Relaxed structures: V3Co2Ir

In V3Co2Ir, every Co atom was replaced by Ru, Rh or Pt. Each began in the structure of V3Co2Ir, and the atoms and the lattice relaxed within its symmetry.

V3Co2Ir (C2/m), relaxed in OFR2 (VASP):
{"group": "C2/m", "cell": {"a": 7.95, "b": 3.702, "c": 5.121, "beta": 105.62}, "sites": [["Co", "4i", 0.1704, 0.5, 0.8385], ["Ir", "2c", 0, 0, 0.5], ["V", "2a", 0, 0, 0], ["V", "4i", 0.1669, 0.5, 0.3157]]}

V3Ru2Ir (C2/m), unstable to distortion according to a learned potential, relaxed in PBEsol (our DFT code):
{"group": "C2/m", "cell": {"a": 7.849, "b": 3.97, "c": 5.199, "beta": 99.17}, "sites": [["Ir", "2c", 0, 0, 0.5], ["Ru", "4i", 0.1557, 0.5, 0.8386], ["V", "2a", 0, 0, 0], ["V", "4i", 0.1738, 0.5, 0.3372]]}

V3Ru2Ir (C2/m), unstable to distortion according to a learned potential, relaxed in OFR2 (VASP):
{"group": "C2/m", "cell": {"a": 7.851, "b": 3.992, "c": 5.201, "beta": 98.72}, "sites": [["Ir", "2c", 0, 0, 0.5], ["Ru", "4i", 0.1544, 0.5, 0.8406], ["V", "2a", 0, 0, 0], ["V", "4i", 0.1741, 0.5, 0.3392]]}

V3Ru2Ir (C2/m), unstable to distortion according to a learned potential, relaxed in HSE06 (our DFT code):
{"group": "C2/m", "cell": {"a": 7.893, "b": 3.998, "c": 5.138, "beta": 97.84}, "sites": [["Ir", "2c", 0, 0, 0.5], ["Ru", "4i", 0.1493, 0.5, 0.8448], ["V", "2a", 0, 0, 0], ["V", "4i", 0.1758, 0.5, 0.3418]]}

V3IrRh2 (C2/m), relaxed in PBEsol (our DFT code):
{"group": "C2/m", "cell": {"a": 8.181, "b": 3.833, "c": 5.267, "beta": 105.3}, "sites": [["Ir", "2c", 0, 0, 0.5], ["Rh", "4i", 0.1656, 0.5, 0.8371], ["V", "2a", 0, 0, 0], ["V", "4i", 0.1681, 0.5, 0.3356]]}

V3IrRh2 (C2/m), relaxed in OFR2 (VASP):
{"group": "C2/m", "cell": {"a": 8.191, "b": 3.844, "c": 5.275, "beta": 105.19}, "sites": [["Ir", "2c", 0, 0, 0.5], ["Rh", "4i", 0.1653, 0.5, 0.8379], ["V", "2a", 0, 0, 0], ["V", "4i", 0.1684, 0.5, 0.3364]]}

V3IrRh2 (C2/m), relaxed in HSE06 (our DFT code):
{"group": "C2/m", "cell": {"a": 8.197, "b": 3.841, "c": 5.251, "beta": 105.13}, "sites": [["Ir", "2c", 0, 0, 0.5], ["Rh", "4i", 0.1597, 0.5, 0.8441], ["V", "2a", 0, 0, 0], ["V", "4i", 0.1745, 0.5, 0.3497]]}

V3IrPt2 (C2/m), relaxed in PBEsol (our DFT code):
{"group": "C2/m", "cell": {"a": 8.462, "b": 3.804, "c": 5.358, "beta": 108.25}, "sites": [["Ir", "2c", 0, 0, 0.5], ["Pt", "4i", 0.1653, 0.5, 0.8356], ["V", "2a", 0, 0, 0], ["V", "4i", 0.1683, 0.5, 0.3395]]}

V3IrPt2 (C2/m), relaxed in OFR2 (VASP):
{"group": "C2/m", "cell": {"a": 8.478, "b": 3.812, "c": 5.367, "beta": 108.24}, "sites": [["Ir", "2c", 0, 0, 0.5], ["Pt", "4i", 0.1652, 0.5, 0.8359], ["V", "2a", 0, 0, 0], ["V", "4i", 0.1684, 0.5, 0.3396]]}

V3IrPt2 (C2/m), relaxed in HSE06 (our DFT code):
{"group": "C2/m", "cell": {"a": 8.488, "b": 3.804, "c": 5.362, "beta": 108.54}, "sites": [["Ir", "2c", 0, 0, 0.5], ["Pt", "4i", 0.1646, 0.5, 0.8364], ["V", "2a", 0, 0, 0], ["V", "4i", 0.1691, 0.5, 0.3414]]}

V3Ru2Ir (C2/m), held on the lattice of V3Co2Ir, relaxed in r2SCAN (our DFT code):
{"group": "C2/m", "cell": {"a": 7.969, "b": 3.719, "c": 5.134, "beta": 105.54}, "sites": [["Ir", "2c", 0, 0, 0.5], ["Ru", "4i", 0.1639, 0.5, 0.8348], ["V", "2a", 0, 0, 0], ["V", "4i", 0.1693, 0.5, 0.3327]]}

V3Ru2Ir (C2/m), held on the lattice of V3Co2Ir, relaxed in PBEsol (our DFT code):
{"group": "C2/m", "cell": {"a": 7.948, "b": 3.694, "c": 5.115, "beta": 105.76}, "sites": [["Ir", "2c", 0, 0, 0.5], ["Ru", "4i", 0.1648, 0.5, 0.8345], ["V", "2a", 0, 0, 0], ["V", "4i", 0.1688, 0.5, 0.3322]]}

V3Ru2Ir (C2/m), held on the lattice of V3Co2Ir, relaxed in OFR2 (VASP):
{"group": "C2/m", "cell": {"a": 7.951, "b": 3.702, "c": 5.121, "beta": 105.63}, "sites": [["Ir", "2c", 0, 0, 0.5], ["Ru", "4i", 0.1645, 0.5, 0.8349], ["V", "2a", 0, 0, 0], ["V", "4i", 0.1689, 0.5, 0.3326]]}

V3Ru2Ir (C2/m), held on the lattice of V3Co2Ir, relaxed in HSE06 (our DFT code):
{"group": "C2/m", "cell": {"a": 7.95, "b": 3.697, "c": 5.108, "beta": 105.75}, "sites": [["Ir", "2c", 0, 0, 0.5], ["Ru", "4i", 0.156, 0.5, 0.8425], ["V", "2a", 0, 0, 0], ["V", "4i", 0.1751, 0.5, 0.3426]]}
